Crystal record: MgY3GaSi (I4/mmm)

This crystal was built from MgY3Ga2 (P4/mmm) by replacing 50% of the Ga by Si in an ordered pattern.

Method
Our DFT code relaxed the cell in r2SCAN, with our DFT code's soft PAW datasets, plane waves to 500 eV, Gaussian smearing of 0.1 eV. A copy was also relaxed with the hybrid HSE06 (our DFT code), PBEsol (our DFT code) and the machine-learned potential PET-OMAD-S.

Computing times, on virtual CPUs of a shared AMD EPYC server
Method | k-points | One run
r2SCAN (our DFT code) | 6×6×6 | 66 s on 1 CPU
r2SCAN (VASP) | 6×6×6 | not given
PBEsol (our DFT code) | 6×6×6 | 45 s on 1 CPU
r2SCAN+D3(BJ)-ATM (our DFT code) | 6×6×6 | 50 s on 1 CPU
MS-B86bl (VASP) | 6×6×6 | not given
HSE06 (our DFT code) | 6×6×6 | 64 s on 8 CPUs
PET-OMAD-S | n/a | under 1 s on 1 CPU
One run is the wall time to compute the 12-atom cell from scratch, at fixed geometry with those k-points, plus any analysis of its bands, orbitals and charges, which differs between methods.

HSE06 tends to make a metal's bands too wide and its moments too large, so a GGA is often nearer to measurement. The density of states is a broadened average over interpolated bands, and can be 20% or more from the value at the Fermi level itself.

Structure
Tetragonal, I4/mmm (No. 139), with a = 5.111 Å, c = 21.826 Å
Mg 2b (0, 0, 1/2), 2a (0, 0, 0)
Si 4e (0, 0, 0.3326)
Ga 4e (0, 0, 0.1654)
Y 4d (0, 1/2, 1/4), 8g (0, 1/2, 0.0899)

Properties
Property | r2SCAN | HSE06 | PBEsol | PET-OMAD-S
Formation energy (eV/atom) | −0.440 | −0.443 | −0.438 | −0.460
Volume per atom (Å³) | 23.75 | 23.66 | 22.89 | 22.95
Bulk modulus (GPa) | n/a | 60 | 61 | 57
Density of states within 0.4 eV of E_F (states/eV per atom) | 0.63 | 0.51 | 0.70 | n/a
Shear modulus (GPa) | n/a | 27 | 23 | 20
Debye temperature from elasticity (K) | n/a | 281 | 260 | 246

It has no band gap in r2SCAN, and the states at the Fermi level are mainly Y d. It has none in HSE06 either.

Stability
At 0 K, r2SCAN finds no imaginary vibration at the zone centre. Its r2SCAN energy of mixing from MgY3Ga2 and MgY3Si2 in the P4/mmm structure is +9 meV/atom.